Relaxed structures: Pb2CdSnTe4

One point defect at a time was put into Pb2CdSnTe4: Cd-on-Te antisite (next to 3 Cd and 3 Pb); Pb-on-Te antisite (next to 3 Pb and 3 Sn); Pb vacancy (site 1 of 2). The perfect cell has 32 atoms. Its lattice was held, and the atoms relaxed.

Pb2CdSnTe4 (R3m), relaxed in r2SCAN (our DFT code):
{"group": "R3m", "cell": {"a": 4.517, "c": 44.078}, "sites": [["Cd", "3a", 0, 0, 0.3757], ["Pb", "3a", 0, 0, 0.6277], ["Pb", "3a", 0, 0, 0.8736], ["Sn", "3a", 0, 0, 0.1219], ["Te", "3a", 0, 0, 0.0059], ["Te", "3a", 0, 0, 0.251], ["Te", "3a", 0, 0, 0.4967], ["Te", "3a", 0, 0, 0.7474]]}

Pb2CdSnTe4 (R3m), relaxed in r2SCAN+rVV10 (our DFT code):
{"group": "R3m", "cell": {"a": 4.489, "c": 43.752}, "sites": [["Cd", "3a", 0, 0, 0.6242], ["Pb", "3a", 0, 0, 0.1263], ["Pb", "3a", 0, 0, 0.3722], ["Sn", "3a", 0, 0, 0.8781], ["Te", "3a", 0, 0, 0.2527], ["Te", "3a", 0, 0, 0.5034], ["Te", "3a", 0, 0, 0.749], ["Te", "3a", 0, 0, 0.9941]]}

Pb2CdSnTe4 (R3m), relaxed in rev-vdW-DF2 (CP2K):
{"group": "R3m", "cell": {"a": 4.564, "c": 44.519}, "sites": [["Cd", "3a", 0, 0, 0.6246], ["Pb", "3a", 0, 0, 0.1261], ["Pb", "3a", 0, 0, 0.3724], ["Sn", "3a", 0, 0, 0.8781], ["Te", "3a", 0, 0, 0.2531], ["Te", "3a", 0, 0, 0.5028], ["Te", "3a", 0, 0, 0.7488], ["Te", "3a", 0, 0, 0.9941]]}

A neutral Cd-on-Te antisite (next to 3 Cd and 3 Pb) in Pb2CdSnTe4 (R3m), 32-atom cell, relaxed in r2SCAN (our DFT code):
{"group": "R3m", "cell": {"a": 9.035, "c": 44.078}, "sites": [["Cd", "3a", 0, 0, 0.6252], ["Cd", "3a", 0, 0, 0.9869], ["Cd", "9b", 0.172, 0.3441, 0.9584], ["Pb", "3a", 0, 0, 0.1266], ["Pb", "3a", 0, 0, 0.3738], ["Pb", "9b", 0.1674, 0.3348, 0.4602], ["Pb", "9b", 0.1704, 0.3409, 0.7043], ["Sn", "3a", 0, 0, 0.8784], ["Sn", "9b", 0.1679, 0.3358, 0.2126], ["Te", "3a", 0, 0, 0.2522], ["Te", "3a", 0, 0, 0.5014], ["Te", "3a", 0, 0, 0.7428], ["Te", "9b", 0.001, 0.5005, 0.5037], ["Te", "9b", 0.0013, 0.5006, 0.7497], ["Te", "9b", 0.0015, 0.5008, 0.2531], ["Te", "9b", 0.1668, 0.3336, 0.3289]]}

A neutral Cd-on-Te antisite (next to 3 Cd and 3 Pb) in Pb2CdSnTe4 (R3m), 32-atom cell, relaxed in PBEsol (our DFT code):
{"group": "R3m", "cell": {"a": 8.922, "c": 43.349}, "sites": [["Cd", "3a", 0, 0, 0.013], ["Cd", "3a", 0, 0, 0.3745], ["Cd", "9b", 0.0119, 0.506, 0.3754], ["Pb", "3a", 0, 0, 0.6265], ["Pb", "3a", 0, 0, 0.8731], ["Pb", "9b", 0.0056, 0.5028, 0.8738], ["Pb", "9b", 0.0137, 0.5068, 0.6296], ["Sn", "3a", 0, 0, 0.1209], ["Sn", "9b", 0.0047, 0.5024, 0.1212], ["Te", "3a", 0, 0, 0.257], ["Te", "3a", 0, 0, 0.4985], ["Te", "3a", 0, 0, 0.7477], ["Te", "9b", 0.1667, 0.3334, 0.3378], ["Te", "9b", 0.167, 0.334, 0.0793], ["Te", "9b", 0.1673, 0.3346, 0.5835], ["Te", "9b", 0.1673, 0.3346, 0.8291]]}

A neutral Cd-on-Te antisite (next to 3 Cd and 3 Pb) in Pb2CdSnTe4 (R3m), 32-atom cell, relaxed in r2SCAN+rVV10 (our DFT code):
{"group": "R3m", "cell": {"a": 8.978, "c": 43.752}, "sites": [["Cd", "3a", 0, 0, 0.0126], ["Cd", "3a", 0, 0, 0.3747], ["Cd", "9b", 0.0101, 0.505, 0.3751], ["Pb", "3a", 0, 0, 0.6263], ["Pb", "3a", 0, 0, 0.8732], ["Pb", "9b", 0.0041, 0.502, 0.8737], ["Pb", "9b", 0.0116, 0.5058, 0.6296], ["Sn", "3a", 0, 0, 0.1214], ["Sn", "9b", 0.0035, 0.5018, 0.121], ["Te", "3a", 0, 0, 0.2572], ["Te", "3a", 0, 0, 0.4985], ["Te", "3a", 0, 0, 0.7475], ["Te", "9b", 0.1667, 0.3335, 0.3376], ["Te", "9b", 0.1671, 0.3343, 0.0797], ["Te", "9b", 0.1671, 0.3343, 0.8293], ["Te", "9b", 0.1674, 0.3348, 0.5835]]}

A neutral Cd-on-Te antisite (next to 3 Cd and 3 Pb) in Pb2CdSnTe4 (R3m), 32-atom cell, relaxed in rev-vdW-DF2 (CP2K):
{"group": "R3m", "cell": {"a": 9.128, "c": 44.519}, "sites": [["Cd", "3a", 0, 0, 0.013], ["Cd", "3a", 0, 0, 0.3745], ["Cd", "9b", 0.0107, 0.5053, 0.3747], ["Pb", "3a", 0, 0, 0.6264], ["Pb", "3a", 0, 0, 0.8736], ["Pb", "9b", 0.0018, 0.5009, 0.8732], ["Pb", "9b", 0.0072, 0.5036, 0.6285], ["Sn", "3a", 0, 0, 0.1215], ["Sn", "9b", 0.0023, 0.5012, 0.1208], ["Te", "3a", 0, 0, 0.2569], ["Te", "3a", 0, 0, 0.499], ["Te", "3a", 0, 0, 0.7475], ["Te", "9b", 0.0009, 0.5004, 0.0047], ["Te", "9b", 0.1671, 0.3341, 0.584], ["Te", "9b", 0.1671, 0.3343, 0.8303], ["Te", "9b", 0.1675, 0.335, 0.0798]]}

A neutral Pb-on-Te antisite (next to 3 Pb and 3 Sn) in Pb2CdSnTe4 (R3m), 32-atom cell, relaxed in r2SCAN (our DFT code):
{"group": "R3m", "cell": {"a": 9.035, "c": 44.078}, "sites": [["Cd", "3a", 0, 0, 0.1239], ["Cd", "9b", 0.0002, 0.5001, 0.1233], ["Pb", "3a", 0, 0, 0.006], ["Pb", "3a", 0, 0, 0.6265], ["Pb", "3a", 0, 0, 0.8719], ["Pb", "9b", 0.0029, 0.5015, 0.872], ["Pb", "9b", 0.008, 0.504, 0.626], ["Sn", "3a", 0, 0, 0.3787], ["Sn", "9b", 0.1679, 0.3358, 0.7095], ["Te", "3a", 0, 0, 0.2498], ["Te", "3a", 0, 0, 0.4942], ["Te", "3a", 0, 0, 0.7543], ["Te", "9b", 0.0003, 0.5002, 0.2492], ["Te", "9b", 0.0029, 0.5015, 0.7525], ["Te", "9b", 0.1674, 0.3348, 0.3376], ["Te", "9b", 0.1676, 0.3352, 0.8282]]}

A neutral Pb-on-Te antisite (next to 3 Pb and 3 Sn) in Pb2CdSnTe4 (R3m), 32-atom cell, relaxed in PBEsol (our DFT code):
{"group": "R3m", "cell": {"a": 8.922, "c": 43.349}, "sites": [["Cd", "3a", 0, 0, 0.876], ["Cd", "9b", 0.1671, 0.3342, 0.2096], ["Pb", "3a", 0, 0, 0.1281], ["Pb", "3a", 0, 0, 0.3734], ["Pb", "3a", 0, 0, 0.9942], ["Pb", "9b", 0.1682, 0.3364, 0.4612], ["Pb", "9b", 0.1703, 0.3407, 0.707], ["Sn", "3a", 0, 0, 0.6214], ["Sn", "9b", 0.0016, 0.5008, 0.6232], ["Te", "3a", 0, 0, 0.2461], ["Te", "3a", 0, 0, 0.5059], ["Te", "3a", 0, 0, 0.7503], ["Te", "9b", 0.0006, 0.5003, 0.996], ["Te", "9b", 0.0014, 0.5007, 0.5059], ["Te", "9b", 0.1669, 0.3339, 0.0845], ["Te", "9b", 0.168, 0.336, 0.5807]]}

A neutral Pb-on-Te antisite (next to 3 Pb and 3 Sn) in Pb2CdSnTe4 (R3m), 32-atom cell, relaxed in r2SCAN+rVV10 (our DFT code):
{"group": "R3m", "cell": {"a": 8.978, "c": 43.752}, "sites": [["Cd", "3a", 0, 0, 0.876], ["Cd", "9b", 0.1668, 0.3336, 0.2098], ["Pb", "3a", 0, 0, 0.1282], ["Pb", "3a", 0, 0, 0.3736], ["Pb", "3a", 0, 0, 0.9942], ["Pb", "9b", 0.1681, 0.3362, 0.4612], ["Pb", "9b", 0.1707, 0.3414, 0.7071], ["Sn", "3a", 0, 0, 0.6214], ["Sn", "9b", 0.0026, 0.5013, 0.6237], ["Te", "3a", 0, 0, 0.2459], ["Te", "3a", 0, 0, 0.5058], ["Te", "3a", 0, 0, 0.7502], ["Te", "9b", 0.0011, 0.5006, 0.9959], ["Te", "9b", 0.0016, 0.5008, 0.5054], ["Te", "9b", 0.1668, 0.3336, 0.0843], ["Te", "9b", 0.1681, 0.3362, 0.5809]]}

A neutral Pb-on-Te antisite (next to 3 Pb and 3 Sn) in Pb2CdSnTe4 (R3m), 32-atom cell, relaxed in rev-vdW-DF2 (CP2K):
{"group": "R3m", "cell": {"a": 9.128, "c": 44.519}, "sites": [["Cd", "3a", 0, 0, 0.8759], ["Cd", "9b", 0.1672, 0.3344, 0.2098], ["Pb", "3a", 0, 0, 0.1281], ["Pb", "3a", 0, 0, 0.3738], ["Pb", "3a", 0, 0, 0.9941], ["Pb", "9b", 0.168, 0.336, 0.4614], ["Pb", "9b", 0.17, 0.3401, 0.7077], ["Sn", "3a", 0, 0, 0.6215], ["Sn", "9b", 0.0019, 0.5009, 0.6236], ["Te", "3a", 0, 0, 0.2454], ["Te", "3a", 0, 0, 0.5055], ["Te", "3a", 0, 0, 0.7502], ["Te", "9b", 0.001, 0.5005, 0.9963], ["Te", "9b", 0.0016, 0.5008, 0.5052], ["Te", "9b", 0.1669, 0.3338, 0.0843], ["Te", "9b", 0.168, 0.336, 0.5801]]}

A neutral Pb vacancy (site 1 of 2) in Pb2CdSnTe4 (R3m), 32-atom cell, relaxed in r2SCAN (our DFT code):
{"group": "R3m", "cell": {"a": 9.035, "c": 44.078}, "sites": [["Cd", "3a", 0, 0, 0.6329], ["Cd", "9b", 0.1675, 0.3351, 0.959], ["Pb", "3a", 0, 0, 0.1194], ["Pb", "9b", 0.0005, 0.5003, 0.3722], ["Pb", "9b", 0.006, 0.503, 0.1248], ["Sn", "3a", 0, 0, 0.8784], ["Sn", "9b", 0.0044, 0.5022, 0.878], ["Te", "3a", 0, 0, 0.2524], ["Te", "3a", 0, 0, 0.5036], ["Te", "3a", 0, 0, 0.7493], ["Te", "3a", 0, 0, 0.9955], ["Te", "9b", 0.001, 0.5005, 0.9933], ["Te", "9b", 0.0075, 0.5037, 0.5047], ["Te", "9b", 0.1684, 0.3368, 0.0816], ["Te", "9b", 0.1744, 0.3489, 0.5851]]}

A neutral Pb vacancy (site 1 of 2) in Pb2CdSnTe4 (R3m), 32-atom cell, relaxed in PBEsol (our DFT code):
{"group": "R3m", "cell": {"a": 8.922, "c": 43.349}, "sites": [["Cd", "3a", 0, 0, 0.3702], ["Cd", "9b", 0.0034, 0.5017, 0.3741], ["Pb", "3a", 0, 0, 0.8794], ["Pb", "9b", 0.0011, 0.5005, 0.6278], ["Pb", "9b", 0.1684, 0.3368, 0.2082], ["Sn", "3a", 0, 0, 0.1215], ["Sn", "9b", 0.1681, 0.3362, 0.4552], ["Te", "3a", 0, 0, 0.0059], ["Te", "3a", 0, 0, 0.2511], ["Te", "3a", 0, 0, 0.4956], ["Te", "3a", 0, 0, 0.7467], ["Te", "9b", 0.0008, 0.5004, 0.0062], ["Te", "9b", 0.0037, 0.5019, 0.7475], ["Te", "9b", 0.0066, 0.5033, 0.2521], ["Te", "9b", 0.1671, 0.3341, 0.8295]]}

A neutral Pb vacancy (site 1 of 2) in Pb2CdSnTe4 (R3m), 32-atom cell, relaxed in r2SCAN+rVV10 (our DFT code):
{"group": "R3m", "cell": {"a": 8.978, "c": 43.752}, "sites": [["Cd", "3a", 0, 0, 0.3691], ["Cd", "9b", 0.0033, 0.5016, 0.3741], ["Pb", "3a", 0, 0, 0.8803], ["Pb", "9b", 0.1667, 0.3334, 0.9612], ["Pb", "9b", 0.1691, 0.3382, 0.2086], ["Sn", "3a", 0, 0, 0.1216], ["Sn", "9b", 0.1682, 0.3365, 0.4553], ["Te", "3a", 0, 0, 0.0052], ["Te", "3a", 0, 0, 0.2508], ["Te", "3a", 0, 0, 0.4958], ["Te", "3a", 0, 0, 0.7472], ["Te", "9b", 0.0064, 0.5032, 0.2521], ["Te", "9b", 0.0078, 0.5039, 0.7477], ["Te", "9b", 0.1671, 0.3342, 0.3393], ["Te", "9b", 0.1681, 0.3362, 0.8291]]}

A neutral Pb vacancy (site 1 of 2) in Pb2CdSnTe4 (R3m), 32-atom cell, relaxed in rev-vdW-DF2 (CP2K):
{"group": "R3m", "cell": {"a": 9.128, "c": 44.519}, "sites": [["Cd", "3a", 0, 0, 0.3683], ["Cd", "9b", 0.0023, 0.5012, 0.3741], ["Pb", "3a", 0, 0, 0.8813], ["Pb", "9b", 0.001, 0.5005, 0.6275], ["Pb", "9b", 0.1685, 0.3369, 0.2083], ["Sn", "3a", 0, 0, 0.1214], ["Sn", "9b", 0.1683, 0.3367, 0.4553], ["Te", "3a", 0, 0, 0.0052], ["Te", "3a", 0, 0, 0.2509], ["Te", "3a", 0, 0, 0.4963], ["Te", "3a", 0, 0, 0.7468], ["Te", "9b", 0.0066, 0.5033, 0.7472], ["Te", "9b", 0.009, 0.5045, 0.2526], ["Te", "9b", 0.1674, 0.3349, 0.8297], ["Te", "9b", 0.1675, 0.3349, 0.3393]]}
